Relaxed structures: IrCu2Al4

In IrCu2Al4, every Ir atom was replaced by Rh or Pt. Each began in the structure of IrCu2Al4, and the atoms and the lattice relaxed within its symmetry.

IrCu2Al4 (Cmmm), relaxed in OFR2 (VASP):
{"group": "Cmmm", "cell": {"a": 6.079, "b": 8.068, "c": 4.06}, "sites": [["Al", "4e", 0.25, 0.25, 0], ["Al", "4h", 0.2253, 0.5, 0.5], ["Cu", "4j", 0, 0.2384, 0.5], ["Ir", "2a", 0, 0, 0]]}

RhCu2Al4 (Cmmm), relaxed in OFR2 (VASP):
{"group": "Cmmm", "cell": {"a": 6.081, "b": 8.05, "c": 4.042}, "sites": [["Al", "4e", 0.25, 0.25, 0], ["Al", "4h", 0.2248, 0.5, 0.5], ["Cu", "4j", 0, 0.2374, 0.5], ["Rh", "2a", 0, 0, 0]]}

PtCu2Al4 (Cmmm), relaxed in r2SCAN (VASP):
{"group": "Cmmm", "cell": {"a": 6.065, "b": 8.181, "c": 4.099}, "sites": [["Al", "4e", 0.25, 0.25, 0], ["Al", "4h", 0.223, 0.5, 0.5], ["Cu", "4j", 0, 0.2432, 0.5], ["Pt", "2a", 0, 0, 0]]}

PtCu2Al4 (Cmmm), relaxed in PBEsol (VASP):
{"group": "Cmmm", "cell": {"a": 6.078, "b": 8.162, "c": 4.088}, "sites": [["Al", "4e", 0.25, 0.25, 0], ["Al", "4h", 0.2217, 0.5, 0.5], ["Cu", "4j", 0, 0.2415, 0.5], ["Pt", "2a", 0, 0, 0]]}

PtCu2Al4 (Cmmm), relaxed in LDA (GPAW):
{"group": "Cmmm", "cell": {"a": 6.031, "b": 8.099, "c": 4.053}, "sites": [["Al", "4e", 0.25, 0.25, 0], ["Al", "4h", 0.2215, 0.5, 0.5], ["Cu", "4j", 0, 0.242, 0.5], ["Pt", "2a", 0, 0, 0]]}

PtCu2Al4 (Cmmm), relaxed in OFR2 (VASP):
{"group": "Cmmm", "cell": {"a": 6.064, "b": 8.16, "c": 4.082}, "sites": [["Al", "4e", 0.25, 0.25, 0], ["Al", "4h", 0.2226, 0.5, 0.5], ["Cu", "4j", 0, 0.2433, 0.5], ["Pt", "2a", 0, 0, 0]]}
